Cubic NaBaHgAs from first principles

The starting structure is a calculated one from the Alexandria database (agm001386251).

How was it computed?
We optimised the atoms and lattice with plane-wave HSE06 in VASP, keeping the symmetry. For comparison we relaxed it with r2SCAN (VASP), the machine-learned potential PET-OMAD-S and r2SCAN+D3(BJ) (GPAW).

Computing times, on virtual CPUs of a shared Intel Xeon server
Method | k-points | One run
HSE06 (VASP) | 4×4×4 | not given
r2SCAN (VASP) | 6×6×6 | not given
r2SCAN+D3(BJ) (GPAW) | 6×6×6 | 57 s on 2 CPUs
TASK (GPAW) | 6×6×6 | 50 s on 2 CPUs
PET-OMAD-S | n/a | under 1 s on 1 CPU
One run is the wall time to compute the 4-atom cell from scratch, at fixed geometry with those k-points, plus any analysis of its bands, orbitals and charges, which differs between methods. Semilocal runs correct the energies, forces and stresses of HSE06 (VASP) for a coarse k-mesh, and a single run's time leaves them out.

Spin-orbit coupling is left out of the properties listed below, though the crystal holds Hg.

What does the calculation predict?
Property | Method and value
Band gap (eV) | HSE06 gives 1.15, r2SCAN gives 1.01, r2SCAN+D3(BJ) gives 0.94
Formation energy (eV/atom) | HSE06 gives −0.705, r2SCAN gives −0.778, PET-OMAD-S gives −0.617
Volume per atom (Å³) | HSE06 gives 29.37, r2SCAN gives 29.18, PET-OMAD-S gives 28.11, r2SCAN+D3(BJ) gives 28.73
Bulk modulus (GPa) | PET-OMAD-S gives 32
Harmonic-mean electron mass (m_e) | r2SCAN gives 0.205
Harmonic-mean hole mass (m_e) | r2SCAN gives 0.98

In HSE06 the gap is indirect; the valence edge is mainly As p and Hg s. TASK in the program GPAW disagrees on the harmonic-mean hole mass, giving 0.58 m_e. Local-orbital PBEsol+D3(BJ) in the program SIESTA disagrees on the band gap, giving 0.59 eV.

What is known of its stability?
At 0 K, PBEsol in the program GPAW finds no imaginary vibration at the zone centre, though PET-OMAD-S finds a vibration that is very soft or unstable.

Where are the atoms?
Cubic, F-43m (No. 216), with a = 7.775 Å
Na 4a (0, 0, 0)
As 4d (1/4, 1/4, 3/4)
Ba 4b (0, 0, 1/2)
Hg 4c (1/4, 1/4, 1/4)